Relaxed structures: MgCd4Zn3S8

The amount of In in MgCd4Zn3S8 was varied, by putting it in place of one Zn atom (site 3 of 3) in cells of 48 and 32 atoms. In each cell the atoms and the lattice relaxed.

In substituting for Zn (site 3 of 3) in MgCd4Zn3S8 (P3m1), 11.1% In, relaxed in r2SCAN (VASP):
{"group": "P31m", "cell": {"a": 6.984, "c": 26.409}, "sites": [["Cd", "1a", 0, 0, 0.9977], ["Cd", "2b", "1/3", "2/3", 0.9978], ["Cd", "3c", 0, 0.3335, 0.1301], ["Cd", "3c", 0, 0.3388, 0.3764], ["Cd", "3c", 0, 0.6665, 0.8654], ["In", "1a", 0, 0, 0.5074], ["Mg", "3c", 0, 0.6619, 0.6263], ["S", "1a", 0, 0, 0.4108], ["S", "1a", 0, 0, 0.9015], ["S", "2b", "1/3", "2/3", 0.4149], ["S", "2b", "1/3", "2/3", 0.9017], ["S", "3c", 0, 0.3295, 0.6542], ["S", "3c", 0, 0.3333, 0.0342], ["S", "3c", 0, 0.3341, 0.2805], ["S", "3c", 0, 0.6354, 0.533], ["S", "3c", 0, 0.6659, 0.7686], ["S", "3c", 0, 0.6669, 0.1664], ["Zn", "2b", "1/3", "2/3", 0.503], ["Zn", "3c", 0, 0.332, 0.7429], ["Zn", "3c", 0, 0.6669, 0.2543]]}

In substituting for Zn (site 3 of 3) in MgCd4Zn3S8 (P3m1), 11.1% In, relaxed in PBEsol (VASP):
{"group": "P31m", "cell": {"a": 6.94, "c": 26.219}, "sites": [["Cd", "1a", 0, 0, 0.9979], ["Cd", "2b", "1/3", "2/3", 0.998], ["Cd", "3c", 0, 0.3336, 0.1297], ["Cd", "3c", 0, 0.3398, 0.3758], ["Cd", "3c", 0, 0.6665, 0.8661], ["In", "1a", 0, 0, 0.5059], ["Mg", "3c", 0, 0.6624, 0.6267], ["S", "1a", 0, 0, 0.4094], ["S", "1a", 0, 0, 0.9019], ["S", "2b", "1/3", "2/3", 0.4144], ["S", "2b", "1/3", "2/3", 0.902], ["S", "3c", 0, 0.3298, 0.6551], ["S", "3c", 0, 0.3333, 0.034], ["S", "3c", 0, 0.3341, 0.28], ["S", "3c", 0, 0.6382, 0.5326], ["S", "3c", 0, 0.666, 0.7694], ["S", "3c", 0, 0.6669, 0.1658], ["Zn", "2b", "1/3", "2/3", 0.5027], ["Zn", "3c", 0, 0.3322, 0.7441], ["Zn", "3c", 0, 0.6668, 0.254]]}

In substituting for Zn (site 3 of 3) in MgCd4Zn3S8 (P3m1), 16.7% In, spin-polarized, relaxed in r2SCAN (VASP):
32
Lattice="4.0165 0 0 -2.0083 -3.4784 0 0 0 -53.6217" pbc="T T T"
Cd 0 0 -53.303
S 0 0 -50.768
Cd 2.008 -1.159 -49.795
S 2.008 -1.159 -47.249
Zn 0 -2.319 -46.553
S 0 -2.319 -44.221
Mg 2.008 -1.159 -43.453
S 2.008 -1.159 -41.003
Zn 0 0 -40.317
S 0 0 -37.99
Cd 0 -2.319 -37.03
S 0 -2.319 -34.483
Zn 2.008 -1.159 -33.799
S 2.008 -1.159 -31.466
Cd 0 -2.319 -30.508
S 0 -2.319 -27.972
Cd 0 0 -27.003
S 0 0 -24.467
Cd 2.008 -1.159 -23.497
S 2.008 -1.159 -20.951
Zn 0 -2.319 -20.261
S 0 -2.319 -17.925
Mg 2.008 -1.159 -17.167
S 2.008 -1.159 -14.702
In 0 0 -13.428
S 0 0 -10.704
Cd 0 -2.319 -9.699
S 0 -2.319 -7.157
Zn 2.008 -1.159 -6.476
S 2.008 -1.159 -4.146
Cd 0 -2.319 -3.185
S 0 -2.319 -0.652

In substituting for Zn (site 3 of 3) in MgCd4Zn3S8 (P3m1), 16.7% In, spin-polarized, relaxed in PBEsol (VASP) (doubtful):
32
Lattice="3.998 0 0 -1.999 -3.4623 0 0 0 -53.0966" pbc="T T T"
Cd 0 0 -52.803
S 0 0 -50.294
Cd 1.999 -1.154 -49.334
S 1.999 -1.154 -46.813
Zn 0 -2.308 -46.128
S 0 -2.308 -43.809
Mg 1.999 -1.154 -43.028
S 1.999 -1.154 -40.579
Zn 0 0 -39.905
S 0 0 -37.59
Cd 0 -2.308 -36.646
S 0 -2.308 -34.121
Zn 1.999 -1.154 -33.454
S 1.999 -1.154 -31.129
Cd 0 -2.308 -30.19
S 0 -2.308 -27.673
Cd 0 0 -26.729
S 0 0 -24.208
Cd 1.999 -1.154 -23.266
S 1.999 -1.154 -20.728
Zn 0 -2.308 -20.069
S 0 -2.308 -17.729
Mg 1.999 -1.154 -16.991
S 1.999 -1.154 -14.499
In 0 0 -13.283
S 0 0 -10.648
Cd 0 -2.308 -9.634
S 0 -2.308 -7.12
Zn 1.999 -1.154 -6.439
S 1.999 -1.154 -4.125
Cd 0 -2.308 -3.171
S 0 -2.308 -0.666
